Relaxed structures: Nb2AlC

One point defect at a time was put into Nb2AlC: Al vacancy; Nb-on-Al antisite; C interstitial. The perfect cell has 32 atoms. Its lattice was held, and the atoms relaxed.

A neutral Al vacancy in Nb2AlC (P63/mmc), 32-atom cell, relaxed in PBE:
{"group": "P-6m2", "cell": {"a": 6.236, "c": 13.937}, "sites": [["Al", "1e", "2/3", "1/3", 0], ["Al", "3j", 0.1657, 0.3314, 0], ["Al", "3k", 0.0072, 0.5036, 0.5], ["C", "2h", "1/3", "2/3", 0.2553], ["C", "6n", 0.3345, 0.1673, 0.2516], ["Nb", "2g", 0, 0, 0.1624], ["Nb", "2i", "2/3", "1/3", 0.3405], ["Nb", "6n", 0.0002, 0.5001, 0.1628], ["Nb", "6n", 0.1647, 0.3295, 0.3401]]}

A neutral C interstitial in Nb2AlC (P63/mmc), 32-atom cell, relaxed in PBE:
{"group": "P-6m2", "cell": {"a": 6.236, "c": 13.937}, "sites": [["Al", "1b", 0, 0, 0.5], ["Al", "1e", "2/3", "1/3", 0], ["Al", "3j", 0.1832, 0.3664, 0], ["Al", "3k", 0.0025, 0.5013, 0.5], ["C", "1a", 0, 0, 0], ["C", "2h", "1/3", "2/3", 0.252], ["C", "6n", 0.3327, 0.1663, 0.2503], ["Nb", "2g", 0, 0, 0.1512], ["Nb", "2i", "2/3", "1/3", 0.3403], ["Nb", "6n", 0.1657, 0.3315, 0.3389], ["Nb", "6n", 0.5, 0.0001, 0.1644]]}
